Crystal record: ZrPdNiGa (F-43m)

This crystal was modelled from ZrPdNiSn (F-43m) by replacing Sn by Ga.

Method
r2SCAN: meta-GGA DFT (our DFT code), gave the structure
HSE06: hybrid DFT (our DFT code), relaxed for itself
PBEsol: plane-wave DFT (our DFT code), relaxed for itself
SevenNet-0: machine-learned potential, relaxed for itself

Computing times, on virtual CPUs of a shared AMD EPYC server
Method | k-points | One run
r2SCAN (our DFT code) | 11×11×11 | 33 s on 1 CPU
r2SCAN (VASP) | 11×11×11 | not given
PBEsol (our DFT code) | 11×11×11 | 19 s on 1 CPU
mBEEF (VASP) | 11×11×11 | not given
r2SCAN+rVV10 (our DFT code) | 11×11×11 | 77 s on 1 CPU
HSE06 (our DFT code) | 9×9×9 | 49 s on 4 CPUs
HSEsol (our DFT code) | 9×9×9 | 52 s on 4 CPUs
SevenNet-0 | n/a | under 1 s on 1 CPU
One run is the wall time to compute the 4-atom cell from scratch, at fixed geometry with those k-points, plus any analysis of its bands, orbitals and charges, which differs between methods.

A machine-learned potential finds that this structure, once disturbed, distorts and gains at least 8 meV per atom. The properties listed below are for a state with no moment on Ni. The Fermi velocity is from interpolated bands, which at times puts it 10 to 20% too low. HSE06 tends to make a metal's bands too wide and its moments too large, so a GGA is often nearer to measurement. The density of states is a broadened average over interpolated bands, and can be 20% or more from the value at the Fermi level itself.

Properties
Property | Method and value
Formation energy (eV/atom) | r2SCAN gives −0.611, HSE06 gives −0.702, PBEsol gives −0.627, SevenNet-0 gives −0.610
Volume per atom (Å³) | r2SCAN gives 15.30, HSE06 gives 15.30, PBEsol gives 15.03, SevenNet-0 gives 15.70
Density of states at E_F (states/eV per atom) | r2SCAN gives 0.69, HSE06 gives 0.56, PBEsol gives 0.73
Highest phonon at Γ (cm⁻¹) | PBEsol gives 200, SevenNet-0 gives 165
Mean Fermi velocity (10⁵ m/s) | r2SCAN gives 3.7, HSE06 gives 4.3, PBEsol gives 3.5

It has no band gap in r2SCAN. It has none in HSE06 or HSEsol either.

Stability
At 0 K, HSE06 finds it unstable against strain, though the hybrid HSEsol in our DFT code finds no imaginary vibration at the zone centre.

Structure
The crystal is cubic (F-43m). Its primitive cell in extended XYZ format, in Å:
4
Lattice="0 3.1275 3.1275 3.1275 0 3.1275 3.1275 3.1275 0" pbc="T T T"
Ni 4.691 4.691 4.691
Zr 0 0 0
Pd 1.564 1.564 1.564
Ga 3.127 3.127 3.127